Relaxed structures: Ta6CoSn2

One point defect at a time was put into Ta6CoSn2: Ta-on-Sn antisite; H interstitial. The perfect cell has 27 atoms. Its lattice was held, and the atoms relaxed.

Ta6CoSn2 (P31m), relaxed in r2SCAN:
{"group": "P31m", "cell": {"a": 7.359, "c": 3.446}, "sites": [["Co", "1a", 0, 0, 0.9998], ["Sn", "2b", "1/3", "2/3", 0.4999], ["Ta", "3c", 0, 0.3863, 0.0001], ["Ta", "3c", 0, 0.7598, 0.5]]}

Ta6CoSn2 (P31m), relaxed in PBEsol:
{"group": "P31m", "cell": {"a": 7.332, "c": 3.417}, "sites": [["Co", "1a", 0, 0, 0.0001], ["Sn", "2b", "1/3", "2/3", 0.4999], ["Ta", "3c", 0, 0.3834, 0.0001], ["Ta", "3c", 0, 0.7589, 0.4999]]}

A neutral Ta-on-Sn antisite in Ta6CoSn2 (P31m), 27-atom cell, relaxed in r2SCAN:
{"group": "R3", "cell": {"a": 12.746, "c": 10.338}, "sites": [["Co", "9b", 0.0016, 0.3377, 0.0054], ["Sn", "3a", 0, 0, 0.5036], ["Sn", "3a", 0, 0, 0.8432], ["Sn", "9b", 0.0008, 0.6729, 0.4983], ["Ta", "3a", 0, 0, 0.1233], ["Ta", "9b", 0.0684, 0.8769, 0.3255], ["Ta", "9b", 0.0748, 0.8719, 0.6719], ["Ta", "9b", 0.0842, 0.8639, 0.9987], ["Ta", "9b", 0.1587, 0.4123, 0.5056], ["Ta", "9b", 0.1597, 0.4162, 0.1709], ["Ta", "9b", 0.1642, 0.4177, 0.8337]]}

A neutral Ta-on-Sn antisite in Ta6CoSn2 (P31m), 27-atom cell, relaxed in PBEsol:
{"group": "R3", "cell": {"a": 12.7, "c": 10.25}, "sites": [["Co", "9b", 0.002, 0.3378, 0.3388], ["Sn", "3a", 0, 0, 0.1748], ["Sn", "3a", 0, 0, 0.8388], ["Sn", "9b", 0.0007, 0.673, 0.8316], ["Ta", "3a", 0, 0, 0.4541], ["Ta", "9b", 0.0693, 0.8785, 0.6586], ["Ta", "9b", 0.0772, 0.8724, 0.0055], ["Ta", "9b", 0.085, 0.8644, 0.3319], ["Ta", "9b", 0.1593, 0.4126, 0.8394], ["Ta", "9b", 0.1603, 0.4164, 0.5046], ["Ta", "9b", 0.1655, 0.4188, 0.167]]}

A neutral H interstitial in Ta6CoSn2 (P31m), 27-atom cell, relaxed in r2SCAN:
28
Lattice="7.3587 0 3.4459 -3.6793 6.3728 3.4459 -3.6793 -6.3728 3.4459" pbc="T T T"
Ta -0.886 -1.527 1.723
Ta 1.777 0.005 1.749
Ta -0.885 1.526 1.724
Ta -2.264 -3.924 3.432
Ta 1.414 -2.449 3.445
Ta -2.841 -0.002 3.444
Ta 4.51 0.006 3.447
Ta 1.424 2.465 3.445
Ta -2.238 3.947 3.447
Co 0.001 0.007 3.453
Co 7.331 0.009 3.451
Sn -3.655 -2.154 5.126
Sn 0.003 -4.252 5.159
Sn 3.679 -2.129 5.163
Ta -0.875 -1.535 5.166
Ta 1.772 0.002 5.168
Ta -0.881 1.518 5.172
Sn -3.662 2.129 5.171
Sn 3.685 2.131 5.174
Sn 0.026 4.216 5.216
Ta 1.42 -2.467 6.889
H -4.862 -0.693 6.895
Ta -2.828 -0.024 6.889
Co 0.002 -0.012 6.892
Ta 1.433 2.433 6.902
Ta -0.876 -1.526 8.619
Ta 1.781 0.003 8.592
Ta -0.883 1.524 8.609

A neutral H interstitial in Ta6CoSn2 (P31m), 27-atom cell, relaxed in PBEsol:
28
Lattice="7.3323 0 3.4167 -3.6661 6.3499 3.4167 -3.6661 -6.3499 3.4167" pbc="T T T"
Ta -0.886 -1.527 1.708
Ta 1.775 0.005 1.736
Ta -0.887 1.527 1.709
Ta -2.267 -3.928 3.404
Ta 1.399 -2.424 3.417
Ta -2.812 0.001 3.414
Co -0.002 0.007 3.421
Ta 4.516 0.008 3.418
Co 7.309 0.004 3.42
Ta 1.404 2.44 3.416
Ta -2.236 3.939 3.418
Sn 0.001 -4.235 5.116
Sn -3.642 -2.142 5.083
Sn 3.667 -2.12 5.119
Ta -0.876 -1.535 5.121
Ta 1.77 0.003 5.123
Ta -0.883 1.521 5.129
Sn -3.651 2.121 5.13
Sn 3.668 2.124 5.128
Sn 0.026 4.204 5.174
Ta 1.406 -2.441 6.83
H -4.827 -0.695 6.836
Ta -2.797 -0.021 6.832
Co 0.001 -0.012 6.829
Ta 1.419 2.406 6.844
Ta -0.875 -1.526 8.547
Ta 1.779 0.003 8.518
Ta -0.884 1.524 8.537
